TaMoCuAl (P4mm)

This crystal was derived from TaRuCuAl (P4mm; itself made from RuAl by substitution) by replacing Ru by Mo.

How was it computed?
The geometry is from r2SCAN (500 eV cutoff) under symmetry constraints. Values from PBEsol follow a separate relaxation.

Computing times, on virtual CPUs of a shared Intel Xeon (Granite Rapids) server
Method | k-points | One run
r2SCAN | 12×12×5 | 93 s on 1 CPU
PBEsol | 12×12×5 | 44 s on 1 CPU
r2SCAN+SOC | 12×12×5 | 2.4 min on 2 CPUs
One run is the wall time to compute the 4-atom cell from scratch, at fixed geometry with those k-points, plus any analysis of its bands, orbitals and charges, which differs between methods.

The plasma energy is the unscreened one, from the bands' slopes on the Fermi surface, which was sampled on a fine grid of its own, and not on the k-mesh. It is not the plasmon's energy, which is shifted by transitions between bands. Among metals that have been measured, Drude fits to optical data mostly come within 10% of such values for simple and noble metals. They are up to about 40% lower for transition metals and their compounds, and lower still for strongly correlated ones. The mean over directions is a root mean square, and can be far from the value in any one direction: here the values in the basal plane and along c differ by a factor of up to 1.9. Spin-orbit coupling can matter with Ta: in tests on metals with 5d elements, it lowered the plasma energy by 5% typically and 17% at most. The product ρλ of resistivity and mean free path follows from the Fermi surface alone, which was sampled on a fine grid of its own, and not on the k-mesh. It assumes one mean free path λ for all electrons, and gives neither ρ nor λ by itself. The smaller it is, the less resistivity a thin film's or wire's surfaces add. As a guide to real films it is rough: among metals that have been measured, fits to resistivity against thickness match it for some, and are larger for most, at times tenfold. The mean over directions is a harmonic one, and can be far from the value in any one direction: here the values in the basal plane and along c differ by a factor of up to 3.9. Spin-orbit coupling can matter with Ta: in tests on W and Pt, it raised ρλ by 10 to 25%.

Where are the atoms?
data_TaMoCuAl
_symmetry_space_group_name_H-M 'P4mm'
_symmetry_Int_Tables_number 99
_cell_length_a 3.256
_cell_length_b 3.256
_cell_length_c 5.798
_cell_angle_alpha 90
_cell_angle_beta 90
_cell_angle_gamma 90
loop_
_atom_site_label
_atom_site_fract_x
_atom_site_fract_y
_atom_site_fract_z
Al1 0 0 0.496
Cu1 0.5 0.5 0.2615
Mo1 0.5 0.5 0.7563
Ta1 0 0 0.9862

What does the calculation predict?
Property | r2SCAN | PBEsol
Formation energy (eV/atom) | −0.038 | −0.026
Volume per atom (Å³) | 15.37 | 15.14
Drude plasma energy (mean over directions), in eV | 3.78 | 3.73
Resistivity times mean free path, ρλ (mean over directions), in 10⁻¹⁶ Ω m² | 14.1 | 13.3

It has no band gap in r2SCAN, and the states at the Fermi level are mainly Mo d and Ta d.

What is known of its stability?
At 0 K, the machine-learned potential PET-OMAD-S finds no imaginary vibration in a supercell of 16 atoms.